Relaxed structures: SiC

Biaxial strain was applied to SiC in the (0001) plane. Positive strain is tensile. The atoms and the rest of the lattice relaxed, so that the only stress is the imposed one.

SiC (P3m1), -1.6% biaxial strain in the (0001) plane, relaxed in PBEsol (GPAW):
{"group": "P3m1", "cell": {"a": 3.035, "c": 35.437}, "sites": [["C", "1a", 0, 0, 0.1962], ["C", "1a", 0, 0, 0.4819], ["C", "1a", 0, 0, 0.6249], ["C", "1a", 0, 0, 0.9106], ["C", "1b", "1/3", "2/3", 0.0535], ["C", "1b", "1/3", "2/3", 0.2676], ["C", "1b", "1/3", "2/3", 0.4105], ["C", "1b", "1/3", "2/3", 0.6962], ["C", "1b", "1/3", "2/3", 0.8392], ["C", "1c", "2/3", "1/3", 0.1249], ["C", "1c", "2/3", "1/3", 0.3392], ["C", "1c", "2/3", "1/3", 0.5535], ["C", "1c", "2/3", "1/3", 0.7678], ["C", "1c", "2/3", "1/3", 0.9819], ["Si", "1a", 0, 0, 0.143], ["Si", "1a", 0, 0, 0.4287], ["Si", "1a", 0, 0, 0.5716], ["Si", "1a", 0, 0, 0.8573], ["Si", "1b", "1/3", "2/3", 0.0001], ["Si", "1b", "1/3", "2/3", 0.2144], ["Si", "1b", "1/3", "2/3", 0.3573], ["Si", "1b", "1/3", "2/3", 0.643], ["Si", "1b", "1/3", "2/3", 0.7859], ["Si", "1c", "2/3", "1/3", 0.0716], ["Si", "1c", "2/3", "1/3", 0.2858], ["Si", "1c", "2/3", "1/3", 0.5001], ["Si", "1c", "2/3", "1/3", 0.7145], ["Si", "1c", "2/3", "1/3", 0.9287]]}

SiC (P3m1), -0.8% biaxial strain in the (0001) plane, relaxed in PBEsol (GPAW):
{"group": "P3m1", "cell": {"a": 3.06, "c": 35.371}, "sites": [["C", "1a", 0, 0, 0.1963], ["C", "1a", 0, 0, 0.482], ["C", "1a", 0, 0, 0.6249], ["C", "1a", 0, 0, 0.9106], ["C", "1b", "1/3", "2/3", 0.0536], ["C", "1b", "1/3", "2/3", 0.2677], ["C", "1b", "1/3", "2/3", 0.4106], ["C", "1b", "1/3", "2/3", 0.6963], ["C", "1b", "1/3", "2/3", 0.8393], ["C", "1c", "2/3", "1/3", 0.1249], ["C", "1c", "2/3", "1/3", 0.3393], ["C", "1c", "2/3", "1/3", 0.5536], ["C", "1c", "2/3", "1/3", 0.7679], ["C", "1c", "2/3", "1/3", 0.982], ["Si", "1a", 0, 0, 0.1429], ["Si", "1a", 0, 0, 0.4286], ["Si", "1a", 0, 0, 0.5715], ["Si", "1a", 0, 0, 0.8572], ["Si", "1b", "1/3", "2/3", 0.0001], ["Si", "1b", "1/3", "2/3", 0.2143], ["Si", "1b", "1/3", "2/3", 0.3572], ["Si", "1b", "1/3", "2/3", 0.6429], ["Si", "1b", "1/3", "2/3", 0.7858], ["Si", "1c", "2/3", "1/3", 0.0715], ["Si", "1c", "2/3", "1/3", 0.2857], ["Si", "1c", "2/3", "1/3", 0.5001], ["Si", "1c", "2/3", "1/3", 0.7144], ["Si", "1c", "2/3", "1/3", 0.9286]]}

SiC (P3m1), +0.8% biaxial strain in the (0001) plane, relaxed in PBEsol (GPAW):
{"group": "P3m1", "cell": {"a": 3.109, "c": 35.244}, "sites": [["C", "1a", 0, 0, 0.1965], ["C", "1a", 0, 0, 0.4821], ["C", "1a", 0, 0, 0.6251], ["C", "1a", 0, 0, 0.9108], ["C", "1b", "1/3", "2/3", 0.0538], ["C", "1b", "1/3", "2/3", 0.2678], ["C", "1b", "1/3", "2/3", 0.4108], ["C", "1b", "1/3", "2/3", 0.6964], ["C", "1b", "1/3", "2/3", 0.8394], ["C", "1c", "2/3", "1/3", 0.1251], ["C", "1c", "2/3", "1/3", 0.3395], ["C", "1c", "2/3", "1/3", 0.5538], ["C", "1c", "2/3", "1/3", 0.7681], ["C", "1c", "2/3", "1/3", 0.9821], ["Si", "1a", 0, 0, 0.1427], ["Si", "1a", 0, 0, 0.4284], ["Si", "1a", 0, 0, 0.5714], ["Si", "1a", 0, 0, 0.8571], ["Si", "1b", "1/3", "2/3", 0.2141], ["Si", "1b", "1/3", "2/3", 0.3571], ["Si", "1b", "1/3", "2/3", 0.6427], ["Si", "1b", "1/3", "2/3", 0.7857], ["Si", "1b", "1/3", "2/3", 0.9999], ["Si", "1c", "2/3", "1/3", 0.0714], ["Si", "1c", "2/3", "1/3", 0.2856], ["Si", "1c", "2/3", "1/3", 0.4999], ["Si", "1c", "2/3", "1/3", 0.7142], ["Si", "1c", "2/3", "1/3", 0.9284]]}

SiC (P3m1), +1.6% biaxial strain in the (0001) plane, relaxed in PBEsol (GPAW):
{"group": "P3m1", "cell": {"a": 3.134, "c": 35.185}, "sites": [["C", "1a", 0, 0, 0.1965], ["C", "1a", 0, 0, 0.4822], ["C", "1a", 0, 0, 0.6252], ["C", "1a", 0, 0, 0.9109], ["C", "1b", "1/3", "2/3", 0.0539], ["C", "1b", "1/3", "2/3", 0.2679], ["C", "1b", "1/3", "2/3", 0.4108], ["C", "1b", "1/3", "2/3", 0.6965], ["C", "1b", "1/3", "2/3", 0.8395], ["C", "1c", "2/3", "1/3", 0.1251], ["C", "1c", "2/3", "1/3", 0.3395], ["C", "1c", "2/3", "1/3", 0.5539], ["C", "1c", "2/3", "1/3", 0.7682], ["C", "1c", "2/3", "1/3", 0.9822], ["Si", "1a", 0, 0, 0.1427], ["Si", "1a", 0, 0, 0.4284], ["Si", "1a", 0, 0, 0.5713], ["Si", "1a", 0, 0, 0.857], ["Si", "1b", "1/3", "2/3", 0.214], ["Si", "1b", "1/3", "2/3", 0.357], ["Si", "1b", "1/3", "2/3", 0.6427], ["Si", "1b", "1/3", "2/3", 0.7856], ["Si", "1b", "1/3", "2/3", 0.9999], ["Si", "1c", "2/3", "1/3", 0.0713], ["Si", "1c", "2/3", "1/3", 0.2855], ["Si", "1c", "2/3", "1/3", 0.4999], ["Si", "1c", "2/3", "1/3", 0.7142], ["Si", "1c", "2/3", "1/3", 0.9284]]}

SiC (P3m1), +1.6% biaxial strain in the (0001) plane, other dimensions held, relaxed in PBEsol (GPAW):
{"group": "P3m1", "cell": {"a": 3.134, "c": 35.306}, "sites": [["C", "1a", 0, 0, 0.1965], ["C", "1a", 0, 0, 0.4822], ["C", "1a", 0, 0, 0.6251], ["C", "1a", 0, 0, 0.9108], ["C", "1b", "1/3", "2/3", 0.0538], ["C", "1b", "1/3", "2/3", 0.2678], ["C", "1b", "1/3", "2/3", 0.4108], ["C", "1b", "1/3", "2/3", 0.6965], ["C", "1b", "1/3", "2/3", 0.8394], ["C", "1c", "2/3", "1/3", 0.1251], ["C", "1c", "2/3", "1/3", 0.3395], ["C", "1c", "2/3", "1/3", 0.5538], ["C", "1c", "2/3", "1/3", 0.7681], ["C", "1c", "2/3", "1/3", 0.9822], ["Si", "1a", 0, 0, 0.1427], ["Si", "1a", 0, 0, 0.4284], ["Si", "1a", 0, 0, 0.5713], ["Si", "1a", 0, 0, 0.857], ["Si", "1b", "1/3", "2/3", 0.2141], ["Si", "1b", "1/3", "2/3", 0.357], ["Si", "1b", "1/3", "2/3", 0.6427], ["Si", "1b", "1/3", "2/3", 0.7857], ["Si", "1b", "1/3", "2/3", 0.9999], ["Si", "1c", "2/3", "1/3", 0.0713], ["Si", "1c", "2/3", "1/3", 0.2856], ["Si", "1c", "2/3", "1/3", 0.4999], ["Si", "1c", "2/3", "1/3", 0.7142], ["Si", "1c", "2/3", "1/3", 0.9284]]}
